Relaxed structures: Al6C3N2

In Al6C3N2, one N atom in 6 was replaced by Si or S. All runs used one cell of 33 atoms, in which the atoms and the lattice relaxed.

Si substituting for N in Al6C3N2 (R-3m), 1 in 6, spin-polarized, relaxed in PBE (VASP):
33
Lattice="-0.0003 5.7536 0.0003 4.9824 2.8766 0.0006 -1.6621 -0.9596 -13.7766" pbc="T T T"
C -0.033 1.937 -13.65
C -1.628 -0.94 -13.649
C 1.66 4.756 -13.65
Al -0.05 -0.029 -12.689
Al 1.66 2.935 -12.688
Al 3.371 5.723 -12.688
N 0.006 0.003 -10.844
N 1.658 2.872 -10.843
N 3.316 5.754 -10.843
Al 0.003 1.915 -10.182
Al 3.317 1.915 -10.183
Al 1.66 4.798 -10.182
C -0.001 1.917 -8.227
C 3.32 1.917 -8.227
C 1.659 4.794 -8.227
Al -0.019 -0.011 -7.87
Al 1.677 2.866 -7.87
Al 3.32 5.773 -7.869
Al -0.002 1.917 -6.095
Al 1.659 4.794 -6.095
Al 3.32 1.917 -5.821
C 0.043 0.025 -5.661
C 1.615 2.902 -5.661
C 3.32 5.701 -5.661
Al 0.302 0.174 -3.697
Al 1.357 3.052 -3.697
Al 3.321 5.403 -3.697
Si 3.319 1.916 -2.981
N 0 1.917 -2.884
N 1.66 4.795 -2.884
Al 0.001 1.919 -1.01
Al 1.662 4.795 -1.01
Al 3.324 1.919 -0.729
